Crystal record: Rb2MoWBr12 (R-3m)

This crystal was built from RbWBr6 (R-3m) by replacing 50% of the W by Mo in an ordered pattern.

VASP relaxed the cell in r2SCAN, with PBE PAW potentials (Br, Rb_sv, Mo_sv, W_sv), a 450 eV cutoff, Gaussian smearing of 0.1 eV. That geometry also served for the hybrid HSE06 (VASP). A copy was also relaxed with PBEsol (VASP).

Computing times, on virtual CPUs of a shared Intel Xeon server
Method | k-points | One run
r2SCAN (VASP) | 4×4×4 | 5.6 min on 16 CPUs
PBEsol (VASP) | 4×4×4 | 5 min on 8 CPUs
HSE06 (VASP) | 2×2×2 | 12 min on 16 CPUs
HSEsol (VASP) | 2×2×2 | 10 min on 16 CPUs
One run is the wall time to compute the 16-atom cell from scratch, at fixed geometry with those k-points, plus any analysis of its bands, orbitals and charges, which differs between methods.

Spin-orbit coupling is left out of the properties listed below, though the crystal holds W. The formation energy's elemental references include the Br2 molecule. The spins were started parallel, and another order may lie lower.

data_Rb2MoWBr12
_symmetry_space_group_name_H-M 'R-3m'
_symmetry_Int_Tables_number 166
_cell_length_a 10.136
_cell_length_b 10.136
_cell_length_c 18.1
_cell_angle_alpha 90
_cell_angle_beta 90
_cell_angle_gamma 120
loop_
_atom_site_label
_atom_site_fract_x
_atom_site_fract_y
_atom_site_fract_z
Br1 0.0994 0.5497 0.0865
Br2 0.2308 0.1154 0.0793
Rb1 0 0 0.2553
Mo1 0 0 0.5
W1 0 0 0

At 0 K, the machine-learned potential PET-OMat-S finds almost no stiffness against one strain. Its r2SCAN energy of mixing from RbWBr6 and RbMoBr6 in the R-3m structure is −20 meV/atom.

Property | r2SCAN | HSE06 | PBEsol
Band gap (eV) | 0.03 | 0.64 | 0.00
Formation energy (eV/atom) | −1.093 | n/a | −0.953
Spin moment per atom (μB) | 0.13 | 0.12 | 0.13
Volume per atom (Å³) | 33.55 | n/a | 31.77

The r2SCAN gap is so narrow that the bands may be crossed or inverted. BEEF-vdW in the program VASP disagrees on the volume per atom, giving 36.66 Å³. The machine-learned potential PET-OMat-S disagrees on the volume per atom, giving 36.31 Å³.